Relaxed structures: SmSI

In SmSI, every Sm atom was replaced by La or Lu. Each began in the structure of SmSI, and the atoms and the lattice relaxed within its symmetry.

SmSI (R-3m), spin-polarized, relaxed in rev-vdW-DF2 (VASP):
{"group": "R-3m", "cell": {"a": 4.58, "c": 32.1}, "sites": [["I", "6c", 0, 0, 0.3833], ["S", "6c", 0, 0, 0.1984], ["Sm", "6c", 0, 0, 0.1109]]}

LaSI (R-3m), relaxed in rev-vdW-DF2 (VASP):
{"group": "R-3m", "cell": {"a": 4.709, "c": 32.669}, "sites": [["I", "6c", 0, 0, 0.383], ["La", "6c", 0, 0, 0.1108], ["S", "6c", 0, 0, 0.199]]}

LuSI (R-3m), relaxed in rev-vdW-DF2 (VASP):
{"group": "R-3m", "cell": {"a": 4.345, "c": 32.653}, "sites": [["I", "6c", 0, 0, 0.3849], ["Lu", "6c", 0, 0, 0.1125], ["S", "6c", 0, 0, 0.1974]]}

LaSI (R-3m), held on the lattice of SmSI, relaxed in rev-vdW-DF2 (VASP):
{"group": "R-3m", "cell": {"a": 4.58, "c": 32.102}, "sites": [["I", "6c", 0, 0, 0.3793], ["La", "6c", 0, 0, 0.1087], ["S", "6c", 0, 0, 0.1988]]}
